Relaxed structures: Hf3TiAl2C2

The Ti and Hf atoms of Hf3TiAl2C2 were arranged in different patterns on the sites that they share. All patterns used one cell of 16 atoms with 8 of these sites, and the atoms and the lattice relaxed.

Hf3TiAl2C2 (P-6m2), relaxed in PBEsol (VASP):
{"group": "P-6m2", "cell": {"a": 3.198, "c": 28.251}, "sites": [["Al", "1a", 0, 0, 0], ["Al", "1b", 0, 0, 0.5], ["Al", "2i", "2/3", "1/3", 0.2448], ["C", "2h", "1/3", "2/3", 0.128], ["C", "2h", "1/3", "2/3", 0.3726], ["Hf", "2g", 0, 0, 0.3282], ["Hf", "2i", "2/3", "1/3", 0.0832], ["Hf", "2i", "2/3", "1/3", 0.4168], ["Ti", "2g", 0, 0, 0.1663]]}

Hf3TiAl2C2 (P-3m1), P-3m1 order with 17% unlike pairs, relaxed in PBEsol (VASP):
{"group": "P-3m1", "cell": {"a": 3.198, "c": 28.253}, "sites": [["Al", "2d", "1/3", "2/3", 0.3722], ["Al", "2d", "1/3", "2/3", 0.8726], ["C", "1a", 0, 0, 0], ["C", "1b", 0, 0, 0.5], ["C", "2c", 0, 0, 0.2554], ["Hf", "2d", "1/3", "2/3", 0.0442], ["Hf", "2d", "1/3", "2/3", 0.2107], ["Hf", "2d", "1/3", "2/3", 0.5444], ["Ti", "2d", "1/3", "2/3", 0.7063]]}

Hf3TiAl2C2 (P-3m1), P-3m1 order with 0% unlike pairs, relaxed in r2SCAN (VASP):
{"group": "P-3m1", "cell": {"a": 3.216, "c": 28.353}, "sites": [["Al", "2d", "1/3", "2/3", 0.1178], ["Al", "2d", "1/3", "2/3", 0.6273], ["C", "1a", 0, 0, 0], ["C", "1b", 0, 0, 0.5], ["C", "2c", 0, 0, 0.2455], ["Hf", "2d", "1/3", "2/3", 0.2896], ["Hf", "2d", "1/3", "2/3", 0.4557], ["Hf", "2d", "1/3", "2/3", 0.799], ["Ti", "2d", "1/3", "2/3", 0.9609]]}

Hf3TiAl2C2 (P-3m1), P-3m1 order with 0% unlike pairs, relaxed in PBEsol (VASP):
{"group": "P-3m1", "cell": {"a": 3.199, "c": 28.243}, "sites": [["Al", "2d", "1/3", "2/3", 0.1173], ["Al", "2d", "1/3", "2/3", 0.6274], ["C", "1a", 0, 0, 0], ["C", "1b", 0, 0, 0.5], ["C", "2c", 0, 0, 0.2452], ["Hf", "2d", "1/3", "2/3", 0.2893], ["Hf", "2d", "1/3", "2/3", 0.4557], ["Hf", "2d", "1/3", "2/3", 0.7993], ["Ti", "2d", "1/3", "2/3", 0.9612]]}
